Relaxed structures: ZrGeO4

One point defect at a time was put into ZrGeO4: O vacancy; Ge vacancy; Zr vacancy. The perfect cell has 24 atoms. Its lattice was held, and the atoms relaxed.

A neutral Ge vacancy in ZrGeO4 (I41/a), 24-atom cell, spin-polarized, relaxed in PBEsol (VASP):
23
Lattice="-2.4343 2.4343 5.2677 2.4343 -2.4343 5.2677 4.8685 4.8685 0" pbc="T T T"
O 1.392 1.486 1.627
O 3.571 3.234 1.743
Ge 4.869 2.434 2.648
Zr 2.434 0 2.654
O 4.066 1.13 3.539
O 5.671 3.739 3.539
O -0.971 1.057 3.615
O 0.971 3.812 3.615
O 1.561 1.078 4.368
O 3.19 3.641 4.376
Ge 2.421 -2.295 5.273
Ge 2.448 2.295 5.273
Zr 0.06 4.832 5.267
Zr 4.808 4.905 5.267
O 3.79 1.553 6.138
O 5.947 3.315 6.138
O -1.22 1.686 6.19
O 1.22 3.182 6.19
O 1.042 0.948 6.895
O 3.731 4.069 7.011
Zr 4.869 2.434 7.876
O 0.874 1.356 9.636
O 4.113 3.661 9.644

A neutral Zr vacancy in ZrGeO4 (I41/a), 24-atom cell, spin-polarized, relaxed in PBEsol (VASP):
23
Lattice="-2.4343 2.4343 5.2677 2.4343 -2.4343 5.2677 4.8685 4.8685 0" pbc="T T T"
Zr 2.368 2.373 0.022
O 1.13 1.54 1.567
O 3.334 3.223 1.843
Zr 2.434 4.869 2.663
O -0.865 1.169 3.532
O 0.865 3.699 3.532
O 4.328 1.268 3.632
O 5.409 3.6 3.632
O 1.528 1.265 4.38
O 3.311 3.775 4.42
Zr 0.066 0.061 5.29
Ge 2.456 2.426 5.288
Ge 7.281 2.443 5.288
O 3.754 1.627 6.161
O 5.983 3.241 6.161
O 1.495 3.601 6.189
O 3.374 6.136 6.189
O 1.304 0.894 6.835
O 3.968 4.079 7.111
Ge 2.434 4.869 7.565
Ge 2.434 0 7.89
O 0.906 1.169 9.648
O 3.992 3.528 9.687
